Computed properties of BaPdBi2O6 (R3)

This crystal was derived from SrPdBi2O6 (R3) by replacing Sr by Ba.

The geometry is from r2SCAN (our DFT code, 500 eV cutoff) under symmetry constraints. Single-point runs followed with the hybrid HSE06 (VASP). Values from PBEsol (our DFT code) follow a separate relaxation.

Computing times, on virtual CPUs of a shared Intel Xeon server
Method | k-points | One run
r2SCAN (our DFT code) | 6×6×6 | 3 min on 1 CPU
PBEsol (our DFT code) | 6×6×6 | 96 s on 1 CPU
r2SCAN+D3(BJ)-ATM (our DFT code) | 6×6×6 | 1.7 min on 1 CPU
HSE06 (VASP) | 3×3×3 | not given
DSH (VASP) | 3×3×3 | not given
One run is the wall time to compute the 10-atom cell from scratch, at fixed geometry with those k-points, plus any analysis of its bands, orbitals and charges, which differs between methods. One run of DSH (VASP) leaves out the run for its permittivity.

An atom moved by 1.0 Å as the cell relaxed, so its bonds may not be those that it was built with. Spin-orbit coupling is left out of the properties listed below, though the crystal holds Bi.

The crystal is trigonal (R3). Its primitive cell in extended XYZ format, in Å:
10
Lattice="2.8935 1.6706 5.6956 -2.8935 1.6706 5.6956 0 -3.3411 5.6956" pbc="T T T"
O -1.524 -0.614 6.776
O 0.23 1.627 6.776
O 1.294 -1.013 6.776
O -0.429 -1.709 8.942
O -1.266 1.226 8.942
O 1.695 0.483 8.942
Ba 0 0 0.942
Pd 0 0 7.937
Bi 0 0 13.831
Bi 0 0 4.541

Pd has 6 O at 2.01 to 2.03 Å.

Property | Method and value
Band gap (eV) | r2SCAN gives 1.30, HSE06 gives 2.09, PBEsol gives 0.97
Formation energy (eV/atom) | r2SCAN gives −1.363, PBEsol gives −1.314
Volume per atom (Å³) | r2SCAN gives 16.52, PBEsol gives 16.09
Mean static permittivity | r2SCAN gives 19.4
Bulk modulus (GPa) | PBEsol gives 75
Harmonic-mean electron mass (m_e) | r2SCAN gives 1.935, PBEsol gives 1.586

In r2SCAN the gap is indirect; the valence edge is mainly O p; the conduction edge is mainly Pd d and O p.

At 0 K, r2SCAN finds no imaginary vibration at the zone centre.